Relaxed structures from a DFT study of interstitial Cr in In2O3 (Ia-3)

They can include metastable forms and reference structures, such as a clean host or a free molecule. Learned potentials proposed many of the starting structures, and made any amorphous part.

A periodic cell (CrIn32O48, charge +4, atomic moments summing to 1.8 μB), relaxed in r2SCAN:
81
Lattice="0 0 -10.1568 0 10.1568 0 10.1568 0 0" pbc="T T T"
In 5.066 10.139 -10.145
O 3.37 1.317 -9.187
O 6.482 3.738 -9.19
O 1.401 6.421 -9.155
Cr 1.203 1.237 -9.093
O 8.667 8.695 -9.127
O 9.406 1.28 -8.886
O 1.289 9.526 -8.882
O 6.436 0.999 -8.751
O 1.099 3.118 -8.825
O 8.832 5.94 -8.764
O 6.055 6.512 -8.809
O 4.057 8.728 -8.786
O 3.749 4.139 -8.746
In 5.086 2.569 -7.927
In 10.062 7.508 -7.902
In 2.268 5.096 -7.569
In 7.241 5.081 -7.609
In 7.947 10.131 -7.604
In 3.007 10.047 -7.456
In 5.117 7.599 -7.252
In 10.022 2.629 -7.107
O 1.324 0.989 -6.671
O 8.778 4.166 -6.463
O 3.769 6.054 -6.492
O 6.42 9.195 -6.51
O 4.122 1.419 -6.433
O 6.039 3.662 -6.41
O 0.992 6.491 -6.421
O 9.204 8.741 -6.425
O 8.699 1.343 -6.063
O 1.41 3.753 -6.085
O 6.524 6.424 -6.047
O 3.713 8.774 -5.973
In 5.116 0.005 -5.066
In 10.138 0.004 -5.081
In 2.557 2.227 -5.097
In 7.582 2.906 -5.055
In 0 5.103 -5.06
In 5.105 5.103 -5.06
In 2.561 7.247 -5.064
In 7.608 7.963 -5.071
O 1.413 8.813 -4.173
O 6.5 1.349 -4.118
O 3.645 3.752 -4.134
O 8.725 6.422 -4.126
O 9.195 3.657 -3.752
O 3.734 0.98 -3.684
O 1.001 1.406 -3.688
O 6.426 4.118 -3.654
O 4.12 6.519 -3.734
O 6.04 8.724 -3.74
O 1.342 6.037 -3.65
O 8.815 9.21 -3.635
In 10.145 7.593 -2.968
In 5.092 2.548 -2.938
In 2.912 5.12 -2.583
In 7.952 5.096 -2.567
In 2.246 10.078 -2.637
In 7.189 10.153 -2.581
In 10.117 2.56 -2.227
In 5.082 7.624 -2.202
O 8.73 1.014 -1.491
O 6.421 6.058 -1.453
O 4.228 3.759 -1.426
O 1.38 4.061 -1.397
O 9.2 6.544 -1.358
O 0.993 8.702 -1.405
O 3.722 9.208 -1.408
O 5.965 1.422 -1.333
O 8.763 3.743 -0.962
O 3.641 6.428 -0.96
O 6.522 8.829 -0.947
O 1.286 1.303 -0.726
In 9.729 9.775 -0.352
In 2.788 3.047 -0.156
In 7.553 2.237 -0.06
In 0.006 5.117 -0.078
In 5.117 5.14 -0.004
In 7.572 7.197 -0.021
In 2.55 7.959 -0.02

A periodic cell (CrIn32O48, charge +2, atomic moments summing to 2 μB), relaxed in r2SCAN:
81
Lattice="0 0 -10.1568 0 10.1568 0 10.1568 0 0" pbc="T T T"
In 5.071 10.145 -10.138
O 6.498 3.738 -9.177
O 1.427 6.427 -9.159
O 3.378 1.319 -9.134
O 8.679 8.743 -9.15
Cr 1.235 1.239 -8.929
O 1.318 9.403 -8.851
O 9.402 1.312 -8.846
O 1.029 3.371 -8.843
O 3.754 4.118 -8.757
O 6.063 6.508 -8.812
O 4.104 8.716 -8.787
O 6.429 1.003 -8.736
O 8.844 5.982 -8.739
In 5.07 2.564 -7.927
In 10.127 7.578 -7.937
In 2.237 5.07 -7.597
In 7.25 5.092 -7.612
In 7.963 10.15 -7.606
In 3.022 10.004 -7.455
In 5.127 7.588 -7.251
In 10.003 2.709 -7.139
O 1.32 1.03 -6.79
O 3.758 6.038 -6.505
O 6.432 9.202 -6.503
O 4.118 1.405 -6.409
O 6.038 3.657 -6.405
O 8.758 4.206 -6.424
O 0.985 6.497 -6.424
O 9.214 8.758 -6.427
O 8.717 1.375 -6.059
O 1.406 3.754 -6.045
O 6.523 6.426 -6.038
O 3.737 8.758 -5.957
In 10.146 0.024 -5.092
In 2.566 2.236 -5.093
In 5.101 5.101 -5.061
In 2.551 7.249 -5.069
In 7.626 7.97 -5.075
In 5.12 0.004 -5.046
In 7.589 2.911 -5.036
In 0.005 5.117 -5.04
O 1.424 8.844 -4.18
O 6.508 1.349 -4.1
O 3.658 3.757 -4.124
O 8.723 6.43 -4.106
O 3.738 0.985 -3.665
O 1.004 1.426 -3.735
O 9.203 3.659 -3.731
O 1.351 6.063 -3.654
O 4.125 6.523 -3.736
O 6.056 8.722 -3.732
O 6.428 4.124 -3.64
O 8.823 9.218 -3.643
In 5.094 2.55 -2.913
In 10.149 7.603 -2.949
In 2.913 5.127 -2.573
In 2.226 10.126 -2.584
In 7.212 10.148 -2.559
In 7.971 5.087 -2.537
In 10.152 2.555 -2.2
In 5.088 7.625 -2.192
O 8.744 1.011 -1.483
O 4.207 3.737 -1.405
O 1.377 4.103 -1.446
O 6.431 6.055 -1.44
O 1.013 8.679 -1.419
O 3.736 9.214 -1.404
O 5.984 1.423 -1.319
O 9.219 6.519 -1.339
O 3.66 6.431 -0.96
O 8.759 3.734 -0.949
O 6.52 8.823 -0.944
O 1.314 1.318 -0.762
In 9.838 9.835 -0.325
In 2.709 3.022 -0.16
In 7.579 2.225 -0.035
In 0.025 5.071 -0.018
In 5.117 5.121 -0.001
In 7.604 7.211 -0.014
In 2.556 7.962 -0.012

A periodic cell (CrIn32O48, charge +6), relaxed in r2SCAN:
81
Lattice="0 0 -10.1568 0 10.1568 0 10.1568 0 0" pbc="T T T"
O 3.701 1.343 -9.196
O 6.446 3.773 -9.194
O 1.395 6.488 -9.174
O 8.876 8.859 -9.012
O 6.484 1.07 -8.823
O 0.89 3.701 -8.838
O 8.707 5.947 -8.807
O 6.004 6.513 -8.813
O 4.111 8.684 -8.85
O 3.666 4.104 -8.748
O 9.727 1.113 -8.627
O 1.397 9.303 -8.595
In 5.04 2.641 -7.963
In 10.015 7.267 -7.955
In 3.323 0.013 -7.607
In 7.693 0.021 -7.6
In 2.214 5.087 -7.61
In 7.159 5.089 -7.609
Cr 0.366 10.155 -7.634
In 10.018 2.897 -7.257
In 5.039 7.538 -7.258
O 1.379 0.871 -6.66
O 9.733 9.072 -6.599
O 3.667 6.072 -6.474
O 4.114 1.497 -6.367
O 6.005 3.666 -6.407
O 8.714 4.236 -6.42
O 0.894 6.471 -6.379
O 6.482 9.108 -6.396
O 8.839 1.342 -6.188
O 1.398 3.686 -6.046
O 6.445 6.406 -6.025
O 3.701 8.835 -6.023
In 7.552 2.933 -5.054
In 5.024 5.101 -5.05
In 5.064 0.024 -4.994
In 2.596 2.294 -5.012
In 0.003 5.064 -4.974
In 2.51 7.32 -5.045
In 7.402 7.832 -4.861
In 9.979 0.174 -4.708
O 6.537 1.337 -4.145
O 3.635 3.801 -4.085
O 8.709 6.419 -4.091
O 1.338 8.897 -4.099
O 1.012 1.529 -3.748
O 9.153 3.627 -3.737
O 4.072 6.544 -3.739
O 5.948 8.757 -3.658
O 3.73 1.013 -3.646
O 6.384 4.129 -3.644
O 1.334 6.072 -3.643
O 8.702 9.139 -3.639
In 5.045 2.601 -2.894
In 10.152 7.57 -2.894
In 2.253 0.008 -2.534
In 7.168 0.011 -2.534
In 2.87 5.088 -2.531
In 7.91 5.088 -2.533
In 10.155 2.606 -2.178
In 5.046 7.574 -2.167
O 8.7 1.043 -1.434
O 5.948 1.417 -1.402
O 1.334 4.103 -1.419
O 6.384 6.047 -1.42
O 3.733 9.162 -1.417
O 4.071 3.632 -1.324
O 9.154 6.551 -1.328
O 1.014 8.645 -1.326
O 1.338 1.277 -0.973
O 8.71 3.758 -0.976
O 3.635 6.376 -0.977
O 6.548 8.842 -0.911
In 9.974 10.001 -0.377
In 7.402 2.346 -0.203
In 0.002 5.11 -0.09
In 2.595 7.882 -0.052
In 5.066 10.152 -0.065
In 2.508 2.853 -0.019
In 5.024 5.076 -0.013
In 7.553 7.241 -0.011

A periodic cell (CrIn32O48, charge +6, atomic moments summing to 3.6 μB), relaxed in r2SCAN:
81
Lattice="0 0 -10.1568 0 10.1568 0 10.1568 0 0" pbc="T T T"
In 7.595 7.293 -10.134
O 3.652 1.358 -9.181
O 6.492 3.763 -9.172
O 1.44 6.461 -9.178
O 8.797 8.899 -9.02
O 6.4 1.073 -8.823
O 0.962 3.72 -8.834
O 3.717 4.136 -8.761
O 8.769 6.012 -8.773
O 6.027 6.521 -8.809
O 4.084 8.722 -8.834
O 9.46 1.259 -8.724
O 1.264 9.282 -8.594
In 5.026 2.603 -7.956
In 10.109 7.382 -7.946
Cr 0.036 0.013 -7.61
In 3.056 0.008 -7.612
In 7.59 0.011 -7.608
In 2.231 5.089 -7.607
In 7.233 5.093 -7.608
In 10.107 2.8 -7.275
In 5.024 7.572 -7.267
O 1.267 0.896 -6.628
O 3.715 6.044 -6.455
O 9.462 8.921 -6.498
O 4.085 1.452 -6.393
O 6.028 3.655 -6.417
O 8.766 4.167 -6.445
O 0.961 6.459 -6.387
O 6.398 9.103 -6.397
O 8.8 1.279 -6.203
O 1.435 3.715 -6.042
O 6.482 6.416 -6.046
O 3.649 8.819 -6.039
In 7.596 2.886 -5.088
In 5.078 5.091 -5.061
In 2.512 7.31 -5.052
In 2.577 2.255 -5.041
In 0.012 5.063 -5.014
In 5.026 10.152 -5.016
In 7.508 7.889 -4.946
In 10.061 0.105 -4.796
O 6.519 1.335 -4.152
O 3.671 3.775 -4.085
O 8.736 6.417 -4.101
O 1.383 8.862 -4.074
O 1.005 1.506 -3.744
O 9.158 3.628 -3.735
O 6.422 4.122 -3.663
O 4.098 6.517 -3.73
O 5.987 8.747 -3.684
O 3.737 1.011 -3.64
O 1.348 6.057 -3.644
O 8.74 9.149 -3.627
In 5.08 2.574 -2.899
In 0.005 7.588 -2.883
In 2.242 0.012 -2.533
In 7.203 0.014 -2.534
In 2.871 5.081 -2.54
In 7.937 5.09 -2.537
In 0.008 2.584 -2.181
In 5.084 7.607 -2.174
O 8.74 1.028 -1.436
O 5.984 1.438 -1.38
O 1.347 4.119 -1.421
O 6.42 6.054 -1.407
O 3.735 9.162 -1.425
O 4.1 3.66 -1.331
O 9.156 6.546 -1.328
O 1.005 8.668 -1.32
O 1.385 1.313 -0.989
O 8.736 3.762 -0.967
O 3.672 6.398 -0.993
O 6.521 8.846 -0.916
In 10.063 10.071 -0.267
In 5.027 0.026 -0.05
In 7.512 2.283 -0.116
In 2.512 2.866 -0.009
In 0.014 5.116 -0.05
In 5.081 5.084 -0.002
In 2.576 7.92 -0.027

A periodic cell (CrIn32O48, charge +3, atomic moments summing to 2.7 μB), relaxed in r2SCAN:
81
Lattice="0 0 -10.1568 0 10.1568 0 10.1568 0 0" pbc="T T T"
In 5.062 10.14 -10.148
O 6.488 3.728 -9.186
O 1.415 6.424 -9.167
O 8.68 8.734 -9.166
O 3.389 1.319 -9.149
Cr 1.223 1.236 -8.937
O 1.314 9.403 -8.858
O 9.402 1.304 -8.847
O 1.016 3.373 -8.844
O 3.743 4.113 -8.762
O 6.055 6.5 -8.819
O 4.093 8.712 -8.796
O 6.428 0.995 -8.749
O 8.835 5.974 -8.746
In 5.064 2.558 -7.937
In 10.116 7.566 -7.943
In 2.228 5.065 -7.602
In 7.241 5.085 -7.618
In 7.958 10.142 -7.617
In 3.021 10.004 -7.469
In 5.119 7.582 -7.259
In 10.003 2.696 -7.136
O 1.318 1.017 -6.78
O 3.75 6.032 -6.512
O 6.426 9.196 -6.514
O 4.111 1.399 -6.42
O 6.032 3.649 -6.414
O 8.754 4.193 -6.435
O 0.978 6.489 -6.433
O 9.208 8.753 -6.439
O 8.713 1.366 -6.067
O 1.401 3.744 -6.051
O 6.516 6.42 -6.046
O 3.725 8.755 -5.971
In 10.141 0.014 -5.1
In 2.559 2.225 -5.099
In 5.095 5.093 -5.069
In 2.546 7.24 -5.077
In 7.618 7.962 -5.083
In 5.114 10.154 -5.057
In 7.582 2.904 -5.043
In 10.155 5.107 -5.048
O 1.416 8.832 -4.188
O 6.5 1.342 -4.109
O 3.65 3.748 -4.131
O 8.717 6.421 -4.115
O 3.728 0.976 -3.675
O 0.995 1.414 -3.735
O 9.197 3.649 -3.736
O 1.344 6.053 -3.662
O 4.118 6.514 -3.742
O 6.047 8.716 -3.741
O 8.816 9.21 -3.653
O 6.421 4.116 -3.647
In 10.142 7.593 -2.959
In 5.086 2.544 -2.923
In 2.905 5.118 -2.58
In 2.219 10.112 -2.598
In 7.204 10.141 -2.569
In 7.963 5.079 -2.545
In 10.143 2.545 -2.205
In 5.081 7.617 -2.199
O 8.736 0.997 -1.484
O 4.194 3.726 -1.409
O 1.368 4.093 -1.449
O 6.423 6.046 -1.446
O 0.997 8.679 -1.427
O 3.723 9.207 -1.411
O 5.975 1.415 -1.331
O 9.211 6.509 -1.347
O 8.754 3.723 -0.954
O 3.65 6.426 -0.966
O 6.511 8.816 -0.952
O 1.304 1.316 -0.759
In 9.836 9.836 -0.328
In 2.698 3.022 -0.159
In 7.565 2.219 -0.05
In 0.015 5.062 -0.023
In 5.107 5.114 -0.008
In 7.594 7.203 -0.022
In 2.545 7.957 -0.021

A periodic cell (CrIn32O48, charge +5, atomic moments summing to 0.9 μB), relaxed in r2SCAN:
81
Lattice="0 0 -10.1568 0 10.1568 0 10.1568 0 0" pbc="T T T"
In 5.055 10.137 -10.149
O 3.31 1.296 -9.207
O 6.463 3.751 -9.19
Cr 1.176 1.196 -9.124
O 1.387 6.433 -9.149
O 8.712 8.696 -9.134
O 9.469 1.239 -8.91
O 1.291 9.632 -8.883
O 6.444 1.004 -8.766
O 1.163 2.958 -8.788
O 8.816 5.937 -8.778
O 6.045 6.525 -8.808
O 4.005 8.743 -8.779
O 3.727 4.131 -8.743
In 5.1 2.583 -7.917
In 10.022 7.455 -7.868
In 2.289 5.122 -7.553
In 7.246 5.079 -7.605
In 7.949 10.124 -7.613
In 3.034 10.089 -7.42
In 5.115 7.609 -7.251
In 10.065 2.594 -7.05
O 1.336 0.955 -6.617
O 8.806 4.15 -6.487
O 3.784 6.07 -6.485
O 6.418 9.198 -6.52
O 4.145 1.447 -6.427
O 6.054 3.673 -6.408
O 1.002 6.49 -6.407
O 9.194 8.732 -6.423
O 8.7 1.327 -6.07
O 1.437 3.757 -6.09
O 6.532 6.427 -6.053
O 3.723 8.785 -5.962
In 5.128 0.012 -5.064
In 2.563 2.229 -5.079
In 7.587 2.904 -5.063
In 0.011 5.094 -5.057
In 5.113 5.109 -5.058
In 2.571 7.255 -5.052
In 7.607 7.961 -5.064
In 10.139 10.146 -5.064
O 1.419 8.806 -4.156
O 6.504 1.357 -4.121
O 3.648 3.759 -4.131
O 8.734 6.42 -4.138
O 9.193 3.659 -3.759
O 3.739 0.977 -3.687
O 0.999 1.407 -3.669
O 6.428 4.118 -3.657
O 4.124 6.518 -3.731
O 6.044 8.725 -3.743
O 1.345 6.03 -3.642
O 8.821 9.209 -3.614
In 10.152 7.587 -2.976
In 5.087 2.554 -2.948
In 7.174 0.003 -2.591
In 2.912 5.114 -2.584
In 7.943 5.112 -2.581
In 2.256 10.075 -2.639
In 10.112 2.574 -2.225
In 5.092 7.62 -2.208
O 8.692 1.048 -1.502
O 4.233 3.76 -1.426
O 1.377 4.064 -1.359
O 6.419 6.061 -1.448
O 9.177 6.577 -1.369
O 0.998 8.692 -1.386
O 3.724 9.19 -1.413
O 5.935 1.424 -1.339
O 8.757 3.759 -0.962
O 3.643 6.415 -0.966
O 6.527 8.844 -0.94
O 1.25 1.288 -0.737
In 9.667 9.754 -0.446
In 2.801 3.033 -0.167
In 7.502 2.267 -0.097
In 10.148 5.17 -0.121
In 5.11 5.148 -0.001
In 7.557 7.21 -0.017
In 2.558 7.932 -0.038

A periodic cell (CrIn32O48, charge +5, net moment 1 μB), relaxed in HSE06:
81
Lattice="0 0 -10.1568 0 10.1568 0 10.1568 0 0" pbc="T T T"
In 5.078 5.152 -10.155
In 7.515 7.182 -10.153
Cr 0.896 1.173 -9.25
O 3.697 1.376 -9.222
O 6.439 3.754 -9.215
O 9.372 1.152 -9.053
O 1.364 6.477 -9.133
O 8.709 8.66 -9.13
O 6.553 1.001 -8.796
O 8.805 5.914 -8.784
O 6.027 6.511 -8.796
O 4.014 8.755 -8.793
O 1.345 9.759 -8.842
O 1.182 2.776 -8.705
O 3.679 4.194 -8.734
In 5.11 2.562 -7.957
In 9.987 7.424 -7.852
In 7.243 5.055 -7.612
In 7.926 10.099 -7.59
In 3.029 0.031 -7.489
In 2.302 5.189 -7.525
In 5.095 7.629 -7.257
In 0.015 2.58 -6.899
O 8.834 4.13 -6.49
O 3.789 6.108 -6.453
O 6.403 9.184 -6.51
O 1.361 0.951 -6.395
O 4.15 1.468 -6.418
O 6.057 3.674 -6.438
O 1 6.509 -6.389
O 9.175 8.723 -6.416
O 8.718 1.316 -6.093
O 1.491 3.804 -6.053
O 6.531 6.42 -6.066
O 3.679 8.829 -6.013
In 5.091 0.007 -5.085
In 7.582 2.905 -5.091
In 0.012 5.107 -5.051
In 5.115 5.109 -5.066
In 7.593 7.944 -5.065
In 2.589 2.212 -5.035
In 2.591 7.286 -5.041
In 10.15 10.122 -5.028
O 6.483 1.365 -4.171
O 3.668 3.758 -4.115
O 8.735 6.418 -4.127
O 1.423 8.786 -4.115
O 9.191 3.663 -3.773
O 6.035 8.729 -3.757
O 3.749 0.973 -3.668
O 6.433 4.114 -3.678
O 4.122 6.512 -3.724
O 1.006 1.399 -3.604
O 1.356 6.014 -3.631
O 8.825 9.19 -3.596
In 0.016 7.561 -2.983
In 5.086 2.565 -2.948
In 7.151 0.029 -2.651
In 2.919 5.103 -2.565
In 7.925 5.111 -2.591
In 2.265 10.069 -2.63
In 10.111 2.596 -2.233
In 5.089 7.624 -2.214
O 8.684 1.05 -1.549
O 5.962 1.421 -1.391
O 4.207 3.749 -1.412
O 6.404 6.061 -1.448
O 9.154 6.603 -1.369
O 0.99 8.689 -1.364
O 3.733 9.189 -1.412
O 1.383 4.054 -1.283
O 8.756 3.769 -0.983
O 3.64 6.431 -0.972
O 6.57 8.854 -0.959
O 1.246 1.298 -0.753
In 9.496 9.611 -0.593
In 7.469 2.285 -0.151
In 2.822 2.995 -0.095
In 10.141 5.214 -0.147
In 2.579 7.947 -0.03
In 5.102 10.146 -0.002

A periodic cell (CrIn32O48, charge +4, net moment 2 μB), relaxed in HSE06:
81
Lattice="0 0 -10.1568 0 10.1568 0 10.1568 0 0" pbc="T T T"
O 3.35 1.335 -9.195
O 6.474 3.736 -9.191
O 1.39 6.425 -9.153
Cr 1.209 1.231 -9.107
O 8.679 8.684 -9.144
O 9.428 1.256 -8.878
O 1.313 9.555 -8.879
O 6.438 0.999 -8.762
O 1.113 3.074 -8.787
O 8.823 5.943 -8.768
O 6.057 6.505 -8.808
O 4.067 8.746 -8.793
O 3.75 4.16 -8.731
In 5.094 2.574 -7.931
In 10.051 7.489 -7.901
In 2.264 5.104 -7.552
In 7.248 5.073 -7.609
In 7.963 10.134 -7.614
In 3.023 10.069 -7.467
In 5.12 7.604 -7.258
In 10.052 2.61 -7.084
O 1.343 0.986 -6.649
O 8.789 4.148 -6.464
O 3.767 6.066 -6.485
O 6.431 9.195 -6.516
O 4.138 1.424 -6.438
O 6.049 3.667 -6.415
O 0.99 6.485 -6.419
O 9.199 8.735 -6.439
O 8.713 1.339 -6.058
O 1.419 3.756 -6.064
O 6.518 6.424 -6.056
O 3.716 8.781 -5.986
In 5.123 0.004 -5.073
In 2.564 2.22 -5.091
In 7.583 2.901 -5.056
In 0 5.097 -5.053
In 5.102 5.099 -5.065
In 2.563 7.254 -5.067
In 7.609 7.96 -5.08
In 10.143 10.146 -5.085
O 1.413 8.805 -4.171
O 6.494 1.352 -4.115
O 3.653 3.747 -4.123
O 8.728 6.419 -4.126
O 3.736 0.977 -3.696
O 1.001 1.396 -3.67
O 9.189 3.657 -3.744
O 6.423 4.112 -3.662
O 1.344 6.043 -3.655
O 4.115 6.512 -3.734
O 6.044 8.727 -3.744
O 8.814 9.197 -3.655
In 10.141 7.589 -2.967
In 5.085 2.548 -2.93
In 2.247 10.068 -2.655
In 2.908 5.12 -2.581
In 7.944 5.093 -2.573
In 7.196 10.151 -2.591
In 10.113 2.559 -2.217
In 5.078 7.624 -2.207
O 8.722 1 -1.484
O 4.207 3.753 -1.413
O 1.369 4.077 -1.376
O 6.418 6.059 -1.45
O 9.175 6.54 -1.366
O 0.985 8.704 -1.41
O 3.712 9.204 -1.415
O 5.973 1.424 -1.341
O 8.758 3.735 -0.967
O 3.643 6.437 -0.963
O 6.503 8.829 -0.964
O 1.262 1.319 -0.699
In 9.741 9.78 -0.346
In 7.544 2.233 -0.065
In 2.765 3.085 -0.117
In 10.139 5.138 -0.094
In 5.115 5.144 -0.006
In 7.556 7.208 -0.023
In 2.552 7.969 -0.018
In 5.064 10.147 -0.008

A periodic cell (CrIn32O48, charge +3, net moment 3 μB), relaxed in HSE06:
81
Lattice="0 0 -10.1568 0 10.1568 0 10.1568 0 0" pbc="T T T"
O 6.482 3.728 -9.186
O 1.408 6.422 -9.168
O 8.69 8.726 -9.177
O 3.37 1.336 -9.146
Cr 1.23 1.233 -8.931
O 1.335 9.403 -8.869
O 6.427 0.994 -8.756
O 9.406 1.29 -8.827
O 1.018 3.357 -8.826
O 3.743 4.124 -8.762
O 6.06 6.495 -8.817
O 4.11 8.726 -8.799
O 8.828 5.979 -8.746
In 5.066 2.563 -7.94
In 10.115 7.556 -7.947
In 2.224 5.067 -7.598
In 7.245 5.08 -7.618
In 7.97 10.145 -7.62
In 3.039 10.019 -7.483
In 5.123 7.583 -7.261
In 10.021 2.679 -7.121
O 1.337 1.017 -6.796
O 3.746 6.039 -6.508
O 6.436 9.194 -6.512
O 4.123 1.401 -6.42
O 6.039 3.654 -6.418
O 8.761 4.178 -6.437
O 0.978 6.482 -6.435
O 9.206 8.749 -6.449
O 8.727 1.364 -6.053
O 6.51 6.42 -6.051
O 1.402 3.744 -6.04
O 3.726 8.76 -5.984
In 2.564 2.223 -5.097
In 5.089 5.089 -5.074
In 2.545 7.245 -5.082
In 7.616 7.961 -5.085
In 5.119 10.154 -5.059
In 10.141 10.154 -5.097
In 7.583 2.902 -5.041
In 10.155 5.105 -5.044
O 1.417 8.827 -4.183
O 6.495 1.345 -4.103
O 3.655 3.745 -4.124
O 8.722 6.421 -4.116
O 3.728 0.978 -3.681
O 0.995 1.407 -3.737
O 9.195 3.651 -3.726
O 6.421 4.112 -3.654
O 1.346 6.06 -3.668
O 4.112 6.509 -3.742
O 6.047 8.722 -3.741
O 8.812 9.196 -3.666
In 10.138 7.588 -2.954
In 5.081 2.545 -2.918
In 2.902 5.122 -2.58
In 2.216 10.113 -2.607
In 7.209 10.138 -2.574
In 7.962 5.077 -2.547
In 10.146 2.542 -2.192
In 5.078 7.616 -2.201
O 8.728 0.985 -1.472
O 4.179 3.726 -1.403
O 1.365 4.109 -1.435
O 6.422 6.047 -1.441
O 9.196 6.497 -1.351
O 0.986 8.689 -1.435
O 3.714 9.205 -1.413
O 5.981 1.417 -1.336
O 8.75 3.714 -0.957
O 3.651 6.436 -0.969
O 6.497 8.812 -0.967
O 1.292 1.335 -0.756
In 9.849 9.847 -0.314
In 2.682 3.038 -0.143
In 7.557 2.215 -0.049
In 5.105 5.119 -0.008
In 10.155 5.065 -0.023
In 7.589 7.209 -0.025
In 2.544 7.969 -0.017
In 5.066 10.141 -0.008

A periodic cell (CrIn32O48, charge +6), relaxed in HSE06:
81
Lattice="0 0 -10.1568 0 10.1568 0 10.1568 0 0" pbc="T T T"
O 3.73 1.343 -9.199
O 6.427 3.77 -9.199
O 1.391 6.492 -9.181
O 8.868 8.84 -9.031
O 4.124 8.677 -8.856
O 6.515 1.066 -8.824
O 0.874 3.704 -8.825
O 8.694 5.946 -8.809
O 5.997 6.497 -8.809
O 3.648 4.098 -8.75
O 9.79 1.074 -8.586
O 1.432 9.308 -8.575
In 5.041 2.65 -7.968
In 10.01 7.27 -7.983
Cr 0.457 0.007 -7.622
In 3.393 0.011 -7.609
In 7.732 0.016 -7.605
In 2.198 5.088 -7.611
In 7.151 5.089 -7.611
In 5.04 7.527 -7.254
In 10.011 2.905 -7.234
O 1.427 0.869 -6.666
O 9.795 9.11 -6.635
O 3.649 6.079 -6.472
O 4.125 1.501 -6.364
O 5.999 3.679 -6.413
O 8.698 4.238 -6.415
O 0.876 6.472 -6.395
O 6.515 9.111 -6.396
O 8.845 1.353 -6.177
O 1.393 3.684 -6.04
O 6.426 6.408 -6.022
O 3.731 8.834 -6.022
In 5.074 0.03 -4.985
In 2.602 2.303 -4.999
In 7.541 2.944 -5.049
In 5.013 5.104 -5.05
In 10.141 5.084 -4.982
In 2.503 7.325 -5.048
In 7.382 7.829 -4.853
In 9.967 0.171 -4.7
O 6.533 1.343 -4.139
O 3.636 3.803 -4.076
O 8.697 6.43 -4.08
O 1.33 8.898 -4.085
O 1.005 1.527 -3.757
O 9.147 3.645 -3.735
O 1.324 6.077 -3.653
O 4.055 6.54 -3.74
O 5.945 8.76 -3.654
O 3.726 1.02 -3.645
O 6.376 4.127 -3.645
O 8.692 9.139 -3.643
In 5.039 2.606 -2.887
In 10.148 7.567 -2.883
In 2.25 0.009 -2.533
In 7.163 0.01 -2.533
In 2.854 5.088 -2.533
In 7.902 5.088 -2.533
In 10.149 2.61 -2.185
In 5.038 7.569 -2.178
O 8.693 1.04 -1.426
O 5.945 1.415 -1.407
O 1.324 4.099 -1.411
O 6.375 6.049 -1.421
O 3.728 9.155 -1.419
O 4.055 3.636 -1.325
O 9.147 6.533 -1.33
O 1.006 8.649 -1.313
O 1.33 1.278 -0.982
O 8.697 3.748 -0.985
O 3.635 6.373 -0.989
O 6.54 8.835 -0.921
In 9.965 10.005 -0.372
In 7.383 2.348 -0.211
In 10.141 5.093 -0.083
In 2.601 7.873 -0.066
In 5.075 10.145 -0.077
In 2.503 2.851 -0.017
In 5.013 5.072 -0.015
In 7.54 7.229 -0.018

A periodic cell (CrIn32O48, charge +6, net moment 2 μB), relaxed in HSE06:
81
Lattice="0 0 -10.1568 0 10.1568 0 10.1568 0 0" pbc="T T T"
In 2.491 2.83 -10.128
In 7.629 7.295 -10.113
O 3.693 1.348 -9.171
O 6.459 3.754 -9.167
O 1.427 6.458 -9.201
O 8.805 8.861 -9.058
O 6.038 6.499 -8.873
O 6.453 1.048 -8.808
O 0.952 3.715 -8.822
O 8.764 6.005 -8.759
O 4.107 8.702 -8.84
O 9.553 1.21 -8.675
O 3.71 4.107 -8.726
O 1.335 9.273 -8.59
In 10.112 7.388 -7.981
In 5.047 2.6 -7.948
Cr 0.179 0.017 -7.593
In 3.126 0.015 -7.615
In 2.223 5.087 -7.623
In 7.224 5.08 -7.62
In 7.688 10.149 -7.614
In 10.116 2.797 -7.267
In 5.054 7.571 -7.29
O 1.347 0.902 -6.614
O 8.771 4.164 -6.462
O 3.69 6.09 -6.488
O 9.562 8.958 -6.536
O 4.11 1.475 -6.379
O 6.064 3.64 -6.358
O 0.925 6.45 -6.414
O 6.459 9.11 -6.393
O 8.814 1.294 -6.168
O 1.425 3.716 -6.032
O 6.45 6.4 -6.04
O 3.697 8.84 -6.048
In 5.01 5.06 -5.152
In 2.427 7.386 -5.171
In 7.649 2.845 -5.121
In 5.05 0.033 -5.025
In 2.573 2.267 -5.038
In 0.026 5.069 -5.025
In 7.463 7.859 -4.911
In 10.043 0.095 -4.785
O 6.499 1.424 -4.104
O 3.647 3.844 -4.072
O 8.779 6.433 -4.1
O 1.362 8.871 -4.064
O 4.134 6.744 -3.847
O 3.718 1.026 -3.654
O 0.986 1.504 -3.75
O 9.116 3.641 -3.75
O 1.435 6.087 -3.664
O 5.949 8.743 -3.686
O 8.705 9.144 -3.639
O 6.299 4.277 -3.485
In 0.023 7.594 -2.867
In 5.009 2.563 -2.846
In 2.238 0.018 -2.527
In 7.196 0.014 -2.531
In 2.79 4.998 -2.467
In 8.045 5.095 -2.524
In 10.133 2.559 -2.183
In 5.069 7.654 -2.099
O 6.327 5.932 -1.573
O 8.721 1.014 -1.413
O 5.974 1.395 -1.379
O 1.273 4.081 -1.404
O 3.726 9.186 -1.398
O 4.033 3.617 -1.302
O 9.139 6.538 -1.315
O 0.997 8.679 -1.315
O 3.643 6.39 -1.067
O 1.374 1.308 -0.997
O 8.713 3.738 -0.963
O 6.523 8.784 -0.929
In 10.063 10.08 -0.257
In 7.453 2.293 -0.144
In 5.049 0.008 -0.024
In 5.02 5.048 -0.005
In 10.145 5.083 -0.024
In 2.574 7.914 -0.034
